Relaxed structures: In2GaP3

Hydrostatic pressure was applied to In2GaP3. The atoms and the lattice relaxed at each pressure.

In2GaP3 (I-4m2), relaxed in optB88-vdW (SIESTA):
{"group": "I-4m2", "cell": {"a": 4.128, "c": 17.606}, "sites": [["Ga", "2a", 0, 0, 0], ["In", "4e", 0, 0, 0.3374], ["P", "2c", 0, 0.5, 0.25], ["P", "4f", 0, 0.5, 0.5747]]}

In2GaP3 (I-4m2), at 1 GPa, relaxed in r2SCAN (VASP):
{"group": "I-4m2", "cell": {"a": 4.041, "c": 17.274}, "sites": [["Ga", "2a", 0, 0, 0], ["In", "4e", 0, 0, 0.3375], ["P", "2c", 0, 0.5, 0.25], ["P", "4f", 0, 0.5, 0.5743]]}

In2GaP3 (I-4m2), at 1 GPa, relaxed in PBEsol (VASP):
{"group": "I-4m2", "cell": {"a": 4.027, "c": 17.184}, "sites": [["Ga", "2a", 0, 0, 0], ["In", "4e", 0, 0, 0.3375], ["P", "2c", 0, 0.5, 0.25], ["P", "4f", 0, 0.5, 0.5743]]}

In2GaP3 (I-4m2), at 1 GPa, relaxed in optB88-vdW (SIESTA):
{"group": "I-4m2", "cell": {"a": 4.106, "c": 17.527}, "sites": [["Ga", "2a", 0, 0, 0], ["In", "4e", 0, 0, 0.3374], ["P", "2c", 0, 0.5, 0.25], ["P", "4f", 0, 0.5, 0.5747]]}

In2GaP3 (I-4m2), at 2 GPa, relaxed in r2SCAN (VASP):
{"group": "I-4m2", "cell": {"a": 4.024, "c": 17.203}, "sites": [["Ga", "2a", 0, 0, 0], ["In", "4e", 0, 0, 0.3376], ["P", "2c", 0, 0.5, 0.25], ["P", "4f", 0, 0.5, 0.5742]]}

In2GaP3 (I-4m2), at 2 GPa, relaxed in PBEsol (VASP):
{"group": "I-4m2", "cell": {"a": 4.01, "c": 17.114}, "sites": [["Ga", "2a", 0, 0, 0], ["In", "4e", 0, 0, 0.3376], ["P", "2c", 0, 0.5, 0.25], ["P", "4f", 0, 0.5, 0.5742]]}

In2GaP3 (I-4m2), at 2 GPa, relaxed in optB88-vdW (SIESTA):
{"group": "I-4m2", "cell": {"a": 4.085, "c": 17.448}, "sites": [["Ga", "2a", 0, 0, 0], ["In", "4e", 0, 0, 0.3374], ["P", "2c", 0, 0.5, 0.25], ["P", "4f", 0, 0.5, 0.5746]]}

In2GaP3 (I-4m2), at 4 GPa, relaxed in r2SCAN (VASP):
{"group": "I-4m2", "cell": {"a": 3.992, "c": 17.08}, "sites": [["Ga", "2a", 0, 0, 0], ["In", "4e", 0, 0, 0.3376], ["P", "2c", 0, 0.5, 0.25], ["P", "4f", 0, 0.5, 0.5741]]}

In2GaP3 (I-4m2), at 4 GPa, relaxed in PBEsol (VASP):
{"group": "I-4m2", "cell": {"a": 3.978, "c": 16.987}, "sites": [["Ga", "2a", 0, 0, 0], ["In", "4e", 0, 0, 0.3376], ["P", "2c", 0, 0.5, 0.25], ["P", "4f", 0, 0.5, 0.574]]}

In2GaP3 (I-4m2), at 4 GPa, relaxed in optB88-vdW (SIESTA):
{"group": "I-4m2", "cell": {"a": 4.049, "c": 17.299}, "sites": [["Ga", "2a", 0, 0, 0], ["In", "4e", 0, 0, 0.3375], ["P", "2c", 0, 0.5, 0.25], ["P", "4f", 0, 0.5, 0.5744]]}
